Relaxed structures: MgAu2AgAl2

Films of MgAu2AgAl2 were cut with (10-10) or (11-20) faces. Each has the bulk's composition, and bare surfaces. The in-plane lattice was held at the bulk's, and all atoms relaxed.

MgAu2AgAl2 (P-3m1), relaxed in PBEsol (VASP):
{"group": "P-3m1", "cell": {"a": 4.481, "c": 5.708}, "sites": [["Ag", "1b", 0, 0, 0.5], ["Al", "2d", "1/3", "2/3", 0.7134], ["Au", "2d", "1/3", "2/3", 0.2325], ["Mg", "1a", 0, 0, 0]]}

MgAu2AgAl2 (P-3m1), relaxed in N12 (VASP):
{"group": "P-3m1", "cell": {"a": 4.496, "c": 5.738}, "sites": [["Ag", "1b", 0, 0, 0.5], ["Al", "2d", "1/3", "2/3", 0.7211], ["Au", "2d", "1/3", "2/3", 0.2343], ["Mg", "1a", 0, 0, 0]]}

The (10-10) surface of MgAu2AgAl2 (P-3m1), 11.6 Å film, relaxed in r2SCAN (VASP):
18
Lattice="4.492 0 0 0 5.7493 0 0 0 23.3486" pbc="T T F"
Au 0 0.883 6.569
Al 0 3.928 6.589
Ag 2.246 2.665 7.251
Mg 2.246 5.527 7.712
Al 0 1.757 8.937
Au 0 4.36 9.216
Au 2.246 1.285 10.219
Al 2.246 4.02 10.472
Mg 0 0 11.674
Ag 0 2.875 11.674
Al 2.246 1.729 12.876
Au 2.246 4.465 13.13
Au 0 1.389 14.133
Al 0 3.992 14.411
Mg 2.246 0.222 15.636
Ag 2.246 3.084 16.097
Al 0 1.821 16.759
Au 0 4.866 16.78

The (10-10) surface of MgAu2AgAl2 (P-3m1), 11.6 Å film, relaxed in PBEsol (VASP):
18
Lattice="4.4806 0 0 0 5.7082 0 0 0 23.3486" pbc="T T F"
Au 0 1.097 6.595
Al 0 3.976 6.561
Ag 2.24 2.83 7.538
Mg 2.24 5.65 7.65
Al 0 1.721 9.03
Au 0 4.378 9.175
Au 2.24 1.291 10.295
Al 2.24 4.019 10.407
Mg 0 0 11.674
Ag 0 2.854 11.674
Al 2.24 1.689 12.942
Au 2.24 4.417 13.053
Au 0 1.33 14.174
Al 0 3.988 14.318
Mg 2.24 0.058 15.699
Ag 2.24 2.878 15.811
Al 0 1.733 16.787
Au 0 4.611 16.753

The (10-10) surface of MgAu2AgAl2 (P-3m1), 11.6 Å film, relaxed in N12 (VASP):
18
Lattice="4.4956 0 0 0 5.7378 0 0 0 23.3486" pbc="T T F"
Au 0 0.928 6.529
Al 0 3.94 6.597
Ag 2.248 2.688 7.35
Mg 2.248 5.54 7.683
Al 0 1.721 8.947
Au 0 4.373 9.205
Au 2.248 1.281 10.233
Al 2.248 4.03 10.447
Mg 0 0 11.674
Ag 0 2.869 11.674
Al 2.248 1.708 12.902
Au 2.248 4.457 13.116
Au 0 1.365 14.143
Al 0 4.017 14.401
Mg 2.248 0.198 15.666
Ag 2.248 3.049 15.998
Al 0 1.798 16.751
Au 0 4.81 16.82

The (11-20) surface of MgAu2AgAl2 (P-3m1), 9.0 Å film, relaxed in r2SCAN (VASP):
24
Lattice="5.7493 0 0 0 7.7804 0 0 0 19.7216" pbc="T T F"
Al 1.806 1.29 6.447
Mg 0 3.89 6.414
Ag 2.875 3.89 6.449
Al 3.943 6.491 6.447
Au 4.48 1.291 6.502
Au 1.269 6.489 6.502
Mg 0 0 8.693
Al 4.095 2.606 8.687
Al 1.654 5.174 8.687
Ag 2.875 0 8.789
Au 1.339 2.567 8.751
Au 4.41 5.213 8.751
Ag 2.875 3.89 10.933
Al 1.654 1.284 11.035
Au 4.41 1.323 10.971
Mg 0 3.89 11.029
Au 1.339 6.458 10.971
Al 4.095 6.496 11.035
Au 1.269 2.599 13.22
Au 4.48 5.181 13.22
Mg 0 0 13.307
Ag 2.875 0 13.272
Al 3.943 2.601 13.275
Al 1.806 5.18 13.275

The (11-20) surface of MgAu2AgAl2 (P-3m1), 9.0 Å film, relaxed in PBEsol (VASP):
24
Lattice="5.7082 0 0 0 7.7607 0 0 0 19.7216" pbc="T T F"
Al 1.79 1.288 6.449
Mg 0 3.88 6.381
Al 3.918 6.473 6.449
Au 4.476 1.285 6.506
Ag 2.854 3.88 6.498
Au 1.232 6.476 6.506
Mg 0 0 8.707
Al 4.065 2.595 8.694
Al 1.643 5.166 8.694
Ag 2.854 0 8.78
Au 1.322 2.562 8.75
Au 4.387 5.199 8.75
Ag 2.854 3.88 10.941
Al 1.643 1.285 11.028
Au 4.387 1.318 10.971
Mg 0 3.88 11.015
Au 1.322 6.442 10.971
Al 4.065 6.475 11.028
Ag 2.854 0 13.224
Au 1.232 2.596 13.216
Au 4.476 5.165 13.216
Mg 0 0 13.341
Al 3.918 2.592 13.273
Al 1.79 5.168 13.273

The (11-20) surface of MgAu2AgAl2 (P-3m1), 9.0 Å film, relaxed in N12 (VASP):
24
Lattice="5.7378 0 0 0 7.7865 0 0 0 19.7216" pbc="T T F"
Au 4.501 1.26 6.444
Mg 0 3.893 6.394
Ag 2.869 3.893 6.407
Au 1.237 6.526 6.444
Al 1.81 1.31 6.464
Al 3.928 6.477 6.464
Mg 0 0 8.695
Al 4.12 2.592 8.657
Al 1.618 5.195 8.657
Ag 2.869 0 8.804
Au 1.337 2.574 8.754
Au 4.4 5.213 8.754
Ag 2.869 3.893 10.917
Au 4.4 1.319 10.968
Mg 0 3.893 11.027
Au 1.337 6.467 10.968
Al 1.618 1.302 11.064
Al 4.12 6.485 11.064
Mg 0 0 13.328
Ag 2.869 0 13.314
Au 1.237 2.633 13.277
Al 3.928 2.584 13.258
Al 1.81 5.203 13.258
Au 4.501 5.153 13.277
